Crystal record: NiPdCo4S8 (F-43m)

NiPdCo4S8 was built from NiCo2S4 (Fd-3m) by replacing 50% of the Ni by Pd in an ordered pattern.

Method
Structure relaxed by PBEsol in the program VASP. Relaxed separately: the machine-learned potential PET-OMat-S and r2SCAN (VASP).

Computing times, on virtual CPUs of a shared Intel Xeon server
Method | k-points | One run
PBEsol (VASP) | 6×6×6 | 91 s on 2 CPUs
r2SCAN (VASP) | 6×6×6 | 2.7 min on 8 CPUs
PET-OMat-S | n/a | under 1 s on 1 CPU
One run is the wall time to compute the 14-atom cell from scratch, at fixed geometry with those k-points, plus any analysis of its bands, orbitals and charges, which differs between methods.

The properties listed below are for a state with no moment on Co or Ni. The formation energy's elemental references include the S8 molecule. The density of states is a broadened average over interpolated bands, and can be 20% or more from the value at the Fermi level itself. The k-mesh alone can make changes of about 3% in the density of states, so its trend here is hardly resolved.

Structure
data_NiPdCo4S8
_symmetry_space_group_name_H-M 'F-43m'
_symmetry_Int_Tables_number 216
_cell_length_a 9.316
_cell_length_b 9.316
_cell_length_c 9.316
_cell_angle_alpha 90
_cell_angle_beta 90
_cell_angle_gamma 90
loop_
_atom_site_label
_atom_site_fract_x
_atom_site_fract_y
_atom_site_fract_z
S1 0.1097 0.1097 0.3903
S2 0.1343 0.1343 0.8657
Co1 0.1263 0.1263 0.6263
Pd1 0.25 0.25 0.25
Ni1 0 0 0

Properties
Property | Method and value
Formation energy (eV/atom) | PBEsol gives −0.551, PET-OMat-S gives −0.433
Volume per atom (Å³) | PBEsol gives 14.44, PET-OMat-S gives 15.12, r2SCAN gives 14.92
Density of states within 0.4 eV of E_F (states/eV per atom) | PBEsol gives 0.54, r2SCAN gives 0.53

It has no band gap in PBEsol, and the states at the Fermi level are mainly Co d and S p. LDA in the program GPAW disagrees on the formation energy, giving −0.690 eV/atom.

Stability
At 0 K, PET-OMat-S finds it unstable against strain. Its PBEsol energy of mixing from NiCo2S4 and PdCo2S4 in the I41/amd structure is +8 meV/atom.